Relaxed structures: TiW2

One point defect at a time was put into TiW2: W vacancy; Ti-on-W antisite. The perfect cell has 24 atoms. Its lattice was held, and the atoms relaxed.

A neutral W vacancy in TiW2 (Fd-3m), 24-atom cell, relaxed in r2SCAN (VASP):
{"group": "R-3m", "cell": {"a": 10.534, "c": 12.902}, "sites": [["Ti", "6c", 0, 0, 0.135], ["Ti", "18h", 0.0156, 0.5078, 0.8792], ["W", "9d", 0, 0.5, 0.5], ["W", "18f", 0, 0.2513, 0], ["W", "18h", 0.0818, 0.1636, 0.6527]]}

A neutral W vacancy in TiW2 (Fd-3m), 24-atom cell, relaxed in PBEsol (VASP):
{"group": "R-3m", "cell": {"a": 10.474, "c": 12.828}, "sites": [["Ti", "6c", 0, 0, 0.1349], ["Ti", "18h", 0.0163, 0.5081, 0.8791], ["W", "9d", 0, 0.5, 0.5], ["W", "18f", 0, 0.2515, 0], ["W", "18h", 0.0819, 0.1638, 0.6513]]}

A neutral Ti-on-W antisite in TiW2 (Fd-3m), 24-atom cell, relaxed in r2SCAN (VASP):
{"group": "R-3m", "cell": {"a": 10.534, "c": 12.902}, "sites": [["Ti", "3b", 0, 0, 0.5], ["Ti", "6c", 0, 0, 0.1247], ["Ti", "18h", 0.001, 0.5005, 0.8753], ["W", "9d", 0, 0.5, 0.5], ["W", "18f", 0, 0.2503, 0], ["W", "18h", 0.083, 0.1659, 0.6673]]}

A neutral Ti-on-W antisite in TiW2 (Fd-3m), 24-atom cell, relaxed in PBEsol (VASP):
{"group": "R-3m", "cell": {"a": 10.474, "c": 12.828}, "sites": [["Ti", "3b", 0, 0, 0.5], ["Ti", "6c", 0, 0, 0.1247], ["Ti", "18h", 0.0013, 0.5006, 0.8753], ["W", "9d", 0, 0.5, 0.5], ["W", "18f", 0, 0.2505, 0], ["W", "18h", 0.0829, 0.1658, 0.6668]]}
